Relaxed structures: BaN3Cl

In BaN3Cl, a fraction x of the Ba atoms was replaced by Sr. Every composition used one cell of 10 atoms with 2 of these sites, and the atoms and the lattice relaxed.

BaN3Cl (P21/m), relaxed in N12 (VASP):
{"group": "P2_1/m", "cell": {"a": 5.574, "b": 4.471, "c": 7.845, "beta": 101.28}, "sites": [["Ba", "2e", 0.1856, 0.75, 0.2643], ["Cl", "2e", 0.2612, 0.25, 0.5508], ["N", "2e", 0.1394, 0.75, 0.879], ["N", "2e", 0.3441, 0.75, 0.8638], ["N", "2e", 0.4527, 0.25, 0.1497]]}

BaN3Cl (P21/m), relaxed in LAK (VASP):
{"group": "P2_1/m", "cell": {"a": 5.626, "b": 4.54, "c": 7.866, "beta": 101.61}, "sites": [["Ba", "2e", 0.1827, 0.75, 0.2623], ["Cl", "2e", 0.2638, 0.25, 0.5544], ["N", "2e", 0.1393, 0.75, 0.8784], ["N", "2e", 0.3474, 0.75, 0.8679], ["N", "2e", 0.4463, 0.25, 0.1401]]}

BaN3Cl (P21/m), relaxed in B3LYP+SOC (our DFT code):
{"group": "P2_1/m", "cell": {"a": 5.668, "b": 4.583, "c": 8.057, "beta": 101.1}, "sites": [["Ba", "2e", 0.1859, 0.75, 0.2639], ["Cl", "2e", 0.2604, 0.25, 0.5499], ["N", "2e", 0.1414, 0.75, 0.8814], ["N", "2e", 0.3431, 0.75, 0.865], ["N", "2e", 0.4571, 0.25, 0.1492]]}

BaSrN6Cl2 (Pm), relaxed in PBEsol (our DFT code):
{"group": "Pm", "cell": {"a": 5.46, "b": 4.326, "c": 7.617, "beta": 101.46}, "sites": [["Ba", "1a", 0.8164, 0, 0.734], ["Cl", "1a", 0.2601, 0, 0.5402], ["Cl", "1b", 0.7364, 0.5, 0.4359], ["N", "1a", 0.4452, 0, 0.1475], ["N", "1a", 0.6565, 0, 0.1379], ["N", "1a", 0.8704, 0, 0.1275], ["N", "1b", 0.1351, 0.5, 0.8915], ["N", "1b", 0.3447, 0.5, 0.8709], ["N", "1b", 0.5521, 0.5, 0.8527], ["Sr", "1b", 0.1831, 0.5, 0.2619]]}

BaSrN6Cl2 (Pm), relaxed in r2SCAN (our DFT code):
{"group": "Pm", "cell": {"a": 5.501, "b": 4.391, "c": 7.702, "beta": 101.4}, "sites": [["Ba", "1a", 0.8164, 0, 0.7348], ["Cl", "1a", 0.2601, 0, 0.5396], ["Cl", "1b", 0.7355, 0.5, 0.4351], ["N", "1a", 0.4469, 0, 0.1448], ["N", "1a", 0.6563, 0, 0.1367], ["N", "1a", 0.868, 0, 0.1274], ["N", "1b", 0.1376, 0.5, 0.892], ["N", "1b", 0.3452, 0.5, 0.8725], ["N", "1b", 0.5507, 0.5, 0.8557], ["Sr", "1b", 0.1832, 0.5, 0.2613]]}

BaSrN6Cl2 (Pm), relaxed in N12 (VASP):
{"group": "Pm", "cell": {"a": 5.479, "b": 4.34, "c": 7.709, "beta": 101.21}, "sites": [["Ba", "1a", 0.8151, 0, 0.7329], ["Cl", "1a", 0.2592, 0, 0.5378], ["Cl", "1b", 0.7386, 0.5, 0.4382], ["N", "1a", 0.4495, 0, 0.1507], ["N", "1a", 0.6573, 0, 0.1395], ["N", "1a", 0.8669, 0, 0.1273], ["N", "1b", 0.1382, 0.5, 0.8918], ["N", "1b", 0.3435, 0.5, 0.8697], ["N", "1b", 0.547, 0.5, 0.8495], ["Sr", "1b", 0.1847, 0.5, 0.2626]]}

BaSrN6Cl2 (Pm), relaxed in LAK (VASP):
{"group": "Pm", "cell": {"a": 5.52, "b": 4.412, "c": 7.731, "beta": 101.5}, "sites": [["Ba", "1a", 0.8172, 0, 0.7349], ["Cl", "1a", 0.2605, 0, 0.5397], ["Cl", "1b", 0.7345, 0.5, 0.4334], ["N", "1a", 0.445, 0, 0.143], ["N", "1a", 0.6558, 0, 0.1361], ["N", "1a", 0.8687, 0, 0.1278], ["N", "1b", 0.1372, 0.5, 0.8925], ["N", "1b", 0.3459, 0.5, 0.8737], ["N", "1b", 0.5527, 0.5, 0.8579], ["Sr", "1b", 0.1826, 0.5, 0.2612]]}

BaSrN6Cl2 (Pm), relaxed in B3LYP+SOC (our DFT code):
{"group": "Pm", "cell": {"a": 5.567, "b": 4.451, "c": 7.897, "beta": 101.01}, "sites": [["Ba", "1a", 0.8148, 0, 0.7336], ["Cl", "1a", 0.2585, 0, 0.5364], ["Cl", "1b", 0.7385, 0.5, 0.4385], ["N", "1a", 0.4535, 0, 0.1499], ["N", "1a", 0.6583, 0, 0.1388], ["N", "1a", 0.8654, 0, 0.126], ["N", "1b", 0.1404, 0.5, 0.8938], ["N", "1b", 0.343, 0.5, 0.8708], ["N", "1b", 0.5432, 0.5, 0.85], ["Sr", "1b", 0.1845, 0.5, 0.2622]]}

SrN3Cl (P21/m), relaxed in PBEsol (our DFT code):
{"group": "P2_1/m", "cell": {"a": 5.377, "b": 4.177, "c": 7.484, "beta": 101.14}, "sites": [["Cl", "2e", 0.2613, 0.25, 0.5517], ["N", "2e", 0.1283, 0.75, 0.8804], ["N", "2e", 0.3433, 0.75, 0.8648], ["N", "2e", 0.4441, 0.25, 0.1495], ["Sr", "2e", 0.1838, 0.75, 0.2649]]}

SrN3Cl (P21/m), relaxed in N12 (VASP):
{"group": "P2_1/m", "cell": {"a": 5.391, "b": 4.185, "c": 7.571, "beta": 100.92}, "sites": [["Cl", "2e", 0.2612, 0.25, 0.5492], ["N", "2e", 0.1324, 0.75, 0.8788], ["N", "2e", 0.344, 0.75, 0.863], ["N", "2e", 0.4463, 0.25, 0.1515], ["Sr", "2e", 0.1839, 0.75, 0.2658]]}

SrN3Cl (P21/m), relaxed in B3LYP+SOC (our DFT code):
{"group": "P2_1/m", "cell": {"a": 5.471, "b": 4.288, "c": 7.751, "beta": 100.7}, "sites": [["Cl", "2e", 0.2596, 0.25, 0.5486], ["N", "2e", 0.1332, 0.75, 0.8811], ["N", "2e", 0.342, 0.75, 0.8637], ["N", "2e", 0.4514, 0.25, 0.1518], ["Sr", "2e", 0.1852, 0.75, 0.2655]]}
